Relaxed structures: ScTiIrNi

One point defect at a time was put into ScTiIrNi: Sc vacancy; Sc-on-Ir antisite; Ti-on-Ir antisite. The perfect cell has 32 atoms. Its lattice was held, and the atoms relaxed.

A neutral Sc vacancy in ScTiIrNi (F-43m), 32-atom cell, relaxed in PBEsol:
{"group": "F-43m", "cell": {"a": 12.381}, "sites": [["Ir", "16e", 0.1243, 0.1243, 0.8757], ["Ir", "16e", 0.1249, 0.1249, 0.3751], ["Ni", "16e", 0.1097, 0.1097, 0.1097], ["Ni", "16e", 0.1238, 0.1238, 0.6238], ["Sc", "4b", 0, 0, 0.5], ["Sc", "24g", 0.0019, 0.25, 0.25], ["Ti", "4c", 0.25, 0.25, 0.25], ["Ti", "4d", 0.25, 0.25, 0.75], ["Ti", "24f", 0, 0, 0.2436]]}

A neutral Sc vacancy in ScTiIrNi (F-43m), 32-atom cell, relaxed in r2SCAN+rVV10:
{"group": "F-43m", "cell": {"a": 12.431}, "sites": [["Ir", "16e", 0.1247, 0.1247, 0.8753], ["Ir", "16e", 0.1248, 0.1248, 0.3752], ["Ni", "16e", 0.1057, 0.1057, 0.1057], ["Ni", "16e", 0.1239, 0.1239, 0.6239], ["Sc", "4b", 0, 0, 0.5], ["Sc", "24g", 0.0029, 0.25, 0.25], ["Ti", "4c", 0.25, 0.25, 0.25], ["Ti", "4d", 0.25, 0.25, 0.75], ["Ti", "24f", 0, 0, 0.2435]]}

A neutral Sc-on-Ir antisite in ScTiIrNi (F-43m), 32-atom cell, relaxed in r2SCAN:
{"group": "F-43m", "cell": {"a": 12.47}, "sites": [["Ir", "4b", 0, 0, 0.5], ["Ir", "24g", 0.0002, 0.25, 0.25], ["Ni", "4c", 0.25, 0.25, 0.25], ["Ni", "4d", 0.25, 0.25, 0.75], ["Ni", "24f", 0, 0, 0.2408], ["Sc", "4a", 0, 0, 0], ["Sc", "16e", 0.1233, 0.1233, 0.6233], ["Sc", "16e", 0.1282, 0.1282, 0.1282], ["Ti", "16e", 0.1237, 0.1237, 0.3763], ["Ti", "16e", 0.131, 0.131, 0.869]]}

A neutral Sc-on-Ir antisite in ScTiIrNi (F-43m), 32-atom cell, relaxed in PBEsol:
{"group": "F-43m", "cell": {"a": 12.381}, "sites": [["Ir", "4b", 0, 0, 0.5], ["Ir", "24g", 0.0003, 0.25, 0.25], ["Ni", "4c", 0.25, 0.25, 0.25], ["Ni", "4d", 0.25, 0.25, 0.75], ["Ni", "24f", 0, 0, 0.2435], ["Sc", "4a", 0, 0, 0], ["Sc", "16e", 0.1236, 0.1236, 0.6236], ["Sc", "16e", 0.128, 0.128, 0.128], ["Ti", "16e", 0.1237, 0.1237, 0.3763], ["Ti", "16e", 0.1305, 0.1305, 0.8695]]}

A neutral Sc-on-Ir antisite in ScTiIrNi (F-43m), 32-atom cell, relaxed in r2SCAN+rVV10:
{"group": "F-43m", "cell": {"a": 12.431}, "sites": [["Ir", "4b", 0, 0, 0.5], ["Ir", "24g", 0.0003, 0.25, 0.25], ["Ni", "4c", 0.25, 0.25, 0.25], ["Ni", "4d", 0.25, 0.25, 0.75], ["Ni", "24f", 0, 0, 0.2417], ["Sc", "4a", 0, 0, 0], ["Sc", "16e", 0.1234, 0.1234, 0.6234], ["Sc", "16e", 0.128, 0.128, 0.128], ["Ti", "16e", 0.1238, 0.1238, 0.3762], ["Ti", "16e", 0.131, 0.131, 0.869]]}

A neutral Ti-on-Ir antisite in ScTiIrNi (F-43m), 32-atom cell, spin-polarized, relaxed in r2SCAN:
{"group": "F-43m", "cell": {"a": 12.47}, "sites": [["Ir", "4b", 0, 0, 0.5], ["Ir", "24g", 0.0003, 0.25, 0.25], ["Ni", "4c", 0.25, 0.25, 0.25], ["Ni", "4d", 0.25, 0.25, 0.75], ["Ni", "24f", 0, 0, 0.2469], ["Sc", "16e", 0.1246, 0.1246, 0.6246], ["Sc", "16e", 0.1266, 0.1266, 0.1266], ["Ti", "4a", 0, 0, 0], ["Ti", "16e", 0.1247, 0.1247, 0.3753], ["Ti", "16e", 0.1272, 0.1272, 0.8728]]}

A neutral Ti-on-Ir antisite in ScTiIrNi (F-43m), 32-atom cell, spin-polarized, relaxed in PBEsol:
{"group": "F-43m", "cell": {"a": 12.381}, "sites": [["Ir", "4b", 0, 0, 0.5], ["Ir", "24g", 0.0006, 0.25, 0.25], ["Ni", "4c", 0.25, 0.25, 0.25], ["Ni", "4d", 0.25, 0.25, 0.75], ["Ni", "24f", 0, 0, 0.2464], ["Sc", "16e", 0.1246, 0.1246, 0.6246], ["Sc", "16e", 0.1261, 0.1261, 0.1261], ["Ti", "4a", 0, 0, 0], ["Ti", "16e", 0.1245, 0.1245, 0.3755], ["Ti", "16e", 0.1273, 0.1273, 0.8727]]}

A neutral Ti-on-Ir antisite in ScTiIrNi (F-43m), 32-atom cell, spin-polarized, relaxed in r2SCAN+rVV10:
{"group": "F-43m", "cell": {"a": 12.431}, "sites": [["Ir", "4b", 0, 0, 0.5], ["Ir", "24g", 0.0003, 0.25, 0.25], ["Ni", "4c", 0.25, 0.25, 0.25], ["Ni", "4d", 0.25, 0.25, 0.75], ["Ni", "24f", 0, 0, 0.2472], ["Sc", "16e", 0.1247, 0.1247, 0.6247], ["Sc", "16e", 0.1264, 0.1264, 0.1264], ["Ti", "4a", 0, 0, 0], ["Ti", "16e", 0.1247, 0.1247, 0.3753], ["Ti", "16e", 0.1272, 0.1272, 0.8728]]}
